Computed properties of Cu2MnNiAs2 (P21/m)

The starting structure is that of CuMnAs (Pnma), with 1/2 of the Mn replaced by Ni in one ordered arrangement.

Structure relaxed by PBE in the program VASP. Also run on that structure: LDA (GPAW). Relaxed separately: the machine-learned potential MACE-MPA-0.

Computing times, on virtual CPUs of a shared server
Method | k-points | One run
PBE (VASP) | 5×9×5 | not given
LDA (GPAW) | 5×9×5 | 5.8 min on 8 CPUs
revTPSS (VASP) | 5×9×5 | not given
MACE-MPA-0 | n/a | under 1 s on 1 CPU
One run is the wall time to compute the 12-atom cell from scratch, at fixed geometry with those k-points, plus any analysis of its bands, orbitals and charges, which differs between methods.

The density of states is a broadened average over interpolated bands, and can be 20% or more from the value at the Fermi level itself. The formation energy's elemental references include antiferromagnetic fcc Mn. The spins were started parallel, and another order may lie lower.

data_Cu2MnNiAs2
_symmetry_space_group_name_H-M 'P21/m'
_symmetry_Int_Tables_number 11
_cell_length_a 6.507
_cell_length_b 3.678
_cell_length_c 7.314
_cell_angle_alpha 90
_cell_angle_beta 92.95
_cell_angle_gamma 90
loop_
_atom_site_label
_atom_site_fract_x
_atom_site_fract_y
_atom_site_fract_z
Mn1 0.416 0.75 0.2802
Ni1 0.1597 0.25 0.755
Cu1 0.0972 0.25 0.3979
Cu2 0.6132 0.25 0.0775
As1 0.7094 0.25 0.4074
As2 0.2109 0.25 0.0885

Property | Method and value
Formation energy (eV/atom) | PBE gives −0.043, MACE-MPA-0 gives −0.056
Bulk modulus (GPa) | MACE-MPA-0 gives 70
Density of states within 0.4 eV of E_F (states/eV per atom) | PBE gives 0.49, LDA gives 0.53

At 0 K, MACE-MPA-0 finds no imaginary vibration in a supercell of 48 atoms.